Crystal record: LaPd4AlIn (I-4m2)

This crystal was derived from LaPd4In2 (I4/mmm) by replacing 50% of the In by Al in an ordered pattern.

Method
r2SCAN: meta-GGA DFT (VASP), gave the structure
HSE06: hybrid DFT (VASP), at the r2SCAN geometry
PBEsol: plane-wave DFT (VASP), relaxed for itself
PET-OMat-S: machine-learned potential, relaxed for itself

Computing times, on virtual CPUs of a shared Intel Xeon server
Method | k-points | One run
r2SCAN (VASP) | 8×8×8 | not given
r2SCAN (GPAW) | 8×8×8 | 4.2 min on 8 CPUs
PBEsol (VASP) | 8×8×8 | not given
rSCAN (VASP) | 8×8×8 | not given
HSE06 (VASP) | 6×6×6 | not given
PET-OMat-S | n/a | under 1 s on 1 CPU
One run is the wall time to compute the 7-atom cell from scratch, at fixed geometry with those k-points, plus any analysis of its bands, orbitals and charges, which differs between methods. HSE06 (VASP) takes its exact exchange from every second k-point along each axis.

HSE06 tends to make a metal's bands too wide and its moments too large, so a GGA is often nearer to measurement. The density of states is a broadened average over interpolated bands, and can be 20% or more from the value at the Fermi level itself.

Structure
data_LaPd4AlIn
_symmetry_space_group_name_H-M 'I-4m2'
_symmetry_Int_Tables_number 119
_cell_length_a 6.786
_cell_length_b 6.786
_cell_length_c 5.577
_cell_angle_alpha 90
_cell_angle_beta 90
_cell_angle_gamma 90
loop_
_atom_site_label
_atom_site_fract_x
_atom_site_fract_y
_atom_site_fract_z
Pd1 0.2975 0.2975 0
Al1 0 0.5 0.25
In1 0.5 0 0.25
La1 0 0 0

Properties
Property | Method and value
Formation energy (eV/atom) | r2SCAN gives −0.803, PBEsol gives −0.754, PET-OMat-S gives −0.755
Volume per atom (Å³) | r2SCAN gives 18.34, PBEsol gives 17.85, PET-OMat-S gives 18.69
Bulk modulus (GPa) | PET-OMat-S gives 109
Density of states within 0.4 eV of E_F (states/eV per atom) | r2SCAN gives 0.41, HSE06 gives 0.35, PBEsol gives 0.43

It has no band gap in r2SCAN. It has none in HSE06 either. VdW-DF2 in the program VASP disagrees on the volume per atom, giving 20.47 Å³.

Stability
At 0 K, PET-OMat-S finds no imaginary vibration in a supercell of 56 atoms. Its r2SCAN energy of mixing from LaPd4In2 and LaPd4Al2 in the I4/mmm structure is +15 meV/atom.